Crystal record: La2CoPtGa4Al8 (I4/mmm)

This crystal was modelled from LaPdGa2Al4 (P4/mmm) by replacing 50% of the Pd by Pt in an ordered pattern, then replacing Pd by Co.

We optimised the atoms and lattice with plane-wave r2SCAN, keeping the symmetry. For comparison we relaxed it with PBEsol and the machine-learned potential PET-OMat-S.

Computing times, on virtual CPUs of a shared AMD EPYC server
Method | k-points | One run
r2SCAN | 5×5×5 | 40 s on 1 CPU
PBEsol | 5×5×5 | 31 s on 1 CPU
r2SCAN+rVV10 | 5×5×5 | 34 s on 1 CPU
PET-OMat-S | n/a | under 1 s on 1 CPU
PBEsol+DMFT (w2dynamics) | 6×6×6 | not given
One run is the wall time to compute the 16-atom cell from scratch, at fixed geometry with those k-points, plus any analysis of its bands, orbitals and charges, which differs between methods. DMFT's k-points and times are for primitive cells, which can have fewer atoms, and one run covers its bands and all the iterations of its loop.

r2SCAN: This metal's shear constants change too much with the k-mesh or smearing to give. The properties listed below are for a state with no moment on Co. The density of states is a broadened average over interpolated bands, and can be 20% or more from the value at the Fermi level itself.

The crystal is tetragonal (I4/mmm). Its primitive cell in POSCAR format:
La2CoPtGa4Al8
1.0
-4.24 4.24 0
-4.24 -4.24 0
4.24 0 8.1839
Al Ga Pt Co La
8 4 1 1 2
Direct
0.4292 0.909 0.3382
0.909 0.4292 0.3382
0.591 0.0708 0.6618
0.0708 0.591 0.6618
0.909 0.909 0.3382
0.4292 0.4292 0.3382
0.0708 0.0708 0.6618
0.591 0.591 0.6618
0.0743 0.5743 0.1487
0.5743 0.0743 0.1487
0.4257 0.9257 0.8513
0.9257 0.4257 0.8513
0.25 0.25 0.5
0.75 0.75 0.5
0.0021 0.0021 0.0041
0.4979 0.4979 0.9959

At 0 K, PBEsol finds no imaginary vibration at the zone centre, though PET-OMat-S finds it unstable, with imaginary vibration in a supercell of 64 atoms (down to 25i cm⁻¹).

Property | r2SCAN | PBEsol | PET-OMat-S
Formation energy (eV/atom) | −0.673 | −0.631 | −0.596
Volume per atom (Å³) | 18.39 | 18.11 | 18.81
Bulk modulus (GPa) | 99 | 99 | 84
Density of states within 0.4 eV of E_F (states/eV per atom) | 0.26 | 0.28 | n/a

It has no band gap in r2SCAN. Dynamical mean-field theory (PBEsol+DMFT in w2dynamics; U = 7.3 eV and J = 0.88 eV on Co d; no 4f states) describes the paramagnet at 600 K. Such results depend on U and J. The paramagnet is a Fermi liquid. It has a mass enhancement of 1.0 and no large unscreened d moment.